Relaxed structures: MgTiO3

In MgTiO3, every Mg atom was replaced by Ca or Ba. Each began in the structure of MgTiO3, and the atoms and the lattice relaxed within its symmetry.

CaTiO3 (R3c), relaxed in r2SCAN (VASP):
{"group": "R3c", "cell": {"a": 5.435, "c": 13.335}, "sites": [["Ca", "6a", 0, 0, 0.4706], ["O", "18b", 0.0997, 0.3364, 0.285], ["Ti", "6a", 0, 0, 0.2129]]}

CaTiO3 (R3c), relaxed in PBEsol (VASP):
{"group": "R3c", "cell": {"a": 5.407, "c": 13.317}, "sites": [["Ca", "6a", 0, 0, 0.0273], ["O", "18b", 0.004, 0.431, 0.0493], ["Ti", "6a", 0, 0, 0.2865]]}
